Crystal record: LaCoAs (I41md)

LaCoAs was derived from LaRhAs (I41md) by replacing Rh by Co.

Method
We optimised the atoms and lattice with plane-wave r2SCAN in our DFT code, keeping the symmetry. We then ran AM05+SOC (VASP) on the result. For comparison we relaxed it with PBEsol (our DFT code) and the machine-learned potential SevenNet-l3i5.

Computing times, on virtual CPUs of a shared AMD EPYC server
Method | k-points | One run
r2SCAN (our DFT code) | 8×8×8 | 2.7 min on 1 CPU
PBEsol (our DFT code) | 8×8×8 | 76 s on 1 CPU
AM05+SOC (VASP) | 8×8×8 | not given
r2SCAN (our DFT code, second run) | 8×8×8 | 2 min on 1 CPU
SCAN+rVV10 (VASP) | 8×8×8 | not given
HSE06 (our DFT code) | 7×7×7 | 1.7 min on 12 CPUs
HISS (our DFT code) | 7×7×7 | 1.8 min on 12 CPUs
SevenNet-l3i5 | n/a | under 1 s on 1 CPU
PBEsol+DMFT (w2dynamics) | 8×8×8 | not given
One run is the wall time to compute the 6-atom cell from scratch, at fixed geometry with those k-points, plus any analysis of its bands, orbitals and charges, which differs between methods. DMFT's k-points and times are for primitive cells, which can have fewer atoms, and one run covers its bands and all the iterations of its loop.

r2SCAN tends to overstate a metal's moments. The density of states is a broadened average over interpolated bands, and can be 20% or more from the value at the Fermi level itself. The spins were started parallel, and another order may lie lower.

Structure
The crystal is tetragonal (I41md). Its primitive cell in extended XYZ format, in Å:
6
Lattice="-4.1682 0 0 0 -4.1682 0 2.0841 2.0841 7.3316" pbc="T T T"
As 0 0 6.157
As 0 -2.084 2.491
Co -2.084 -2.084 1.21
Co 0 -2.084 4.876
La 0 0 0.016
La -2.084 0 3.682

Properties
Property | Method and value
Formation energy (eV/atom) | r2SCAN gives −0.946, PBEsol gives −0.885, SevenNet-l3i5 gives −0.882
Spin moment per atom (μB) | r2SCAN gives 0.34, PBEsol gives 0.05, AM05+SOC gives 0.10
Volume per atom (Å³) | r2SCAN gives 21.23, PBEsol gives 19.64, SevenNet-l3i5 gives 20.69
Bulk modulus (GPa) | PBEsol gives 113, SevenNet-l3i5 gives 91
Density of states at E_F (states/eV per atom) | r2SCAN gives 0.19, PBEsol gives 1.00, AM05+SOC gives 1.03
Shear modulus (GPa) | PBEsol gives 41, SevenNet-l3i5 gives 16
Debye temperature from elasticity (K) | PBEsol gives 285, SevenNet-l3i5 gives 181

It has no band gap in r2SCAN, and the states at the Fermi level are mainly Co d and La d. The hybrid HSE06 in our DFT code disagrees on the shear modulus, giving 57 GPa. Dynamical mean-field theory (PBEsol+DMFT in w2dynamics; U = 7.3 eV and J = 0.88 eV on Co d; a static U of 2 eV on As p; no 4f states) describes the paramagnet at 600 K. Such results depend on U and J, and some true Mott insulators stay metals. The paramagnet is a Fermi liquid. It has a mass enhancement of 1.8 and no large unscreened d moment.

Stability
At 0 K, r2SCAN finds no imaginary vibration at the zone centre.